Computed properties of HfCuIn (P63/mmc)

HfCuIn was modelled from HfPdIn (P63/mmc) by replacing Pd by Cu.

How was it computed?
Our DFT code relaxed the cell in r2SCAN, with our DFT code's soft PAW datasets, plane waves to 500 eV, Gaussian smearing of 0.1 eV. A copy was also relaxed with PBEsol (our DFT code).

Computing times, on virtual CPUs of a shared AMD EPYC server
Method | k-points | One run
r2SCAN (our DFT code) | 9×9×6 | 49 s on 1 CPU
PBEsol (our DFT code) | 9×9×6 | 30 s on 1 CPU
r2SCAN-L (VASP) | 9×9×6 | not given
r2SCAN+SOC (our DFT code) | 9×9×6 | 68 s on 2 CPUs
HSE06 (our DFT code) | 7×7×5 | 62 s on 4 CPUs
HISS (our DFT code) | 7×7×5 | 63 s on 4 CPUs
One run is the wall time to compute the 6-atom cell from scratch, at fixed geometry with those k-points, plus any analysis of its bands, orbitals and charges, which differs between methods.

A machine-learned potential finds that this structure, once disturbed, distorts and gains at least 17 meV per atom. The plasma energy is the unscreened one, from the bands' slopes on the Fermi surface, which was sampled on a fine grid of its own, and not on the k-mesh. It is not the plasmon's energy, which is shifted by transitions between bands. Among metals that have been measured, Drude fits to optical data mostly come within 10% of such values for simple and noble metals. They are up to about 40% lower for transition metals and their compounds, and lower still for strongly correlated ones. The mean over directions is a root mean square, and can be far from the value in any one direction: here the values in the basal plane and along c differ by a factor of up to 1.6. Spin-orbit coupling can matter with Hf: in tests on metals with 5d elements, it lowered the plasma energy by 5% typically and 17% at most. The product ρλ of resistivity and mean free path follows from the Fermi surface alone, which was sampled on a fine grid of its own, and not on the k-mesh. It assumes one mean free path λ for all electrons, and gives neither ρ nor λ by itself. The smaller it is, the less resistivity a thin film's or wire's surfaces add. As a guide to real films it is rough: among metals that have been measured, fits to resistivity against thickness match it for some, and are larger for most, at times tenfold. The mean over directions is a harmonic one, and can be far from the value in any one direction: here the values in the basal plane and along c differ by a factor of up to 2.7. Spin-orbit coupling can matter with Hf: in tests on W and Pt, it raised ρλ by 10 to 25%.

Where are the atoms?
{"space_group": "P63/mmc (No. 194)", "abc_angstrom": [4.51, 4.51, 6.18], "angles": [90, 90, 120], "sites": [["Cu", "2c", 0.3333, 0.6667, 0.25], ["In", "2d", 0.6667, 0.3333, 0.25], ["Hf", "2a", 0, 0, 0]]}

What does the calculation predict?
Method | Formation energy (eV/atom) | Volume per atom (Å³) | Drude plasma energy (mean over directions), in eV | Resistivity times mean free path, ρλ (mean over directions), in 10⁻¹⁶ Ω m²
r2SCAN | −0.184 | 18.14 | 4.76 | 10.2
PBEsol | −0.169 | 17.73 | 4.92 | 9.8

It has no band gap in r2SCAN. It has none in HSE06 or HISS either.

What is known of its stability?
At 0 K, the machine-learned potential MACE-MPA-0 finds it unstable, with imaginary vibration at the zone centre (down to 62i cm⁻¹).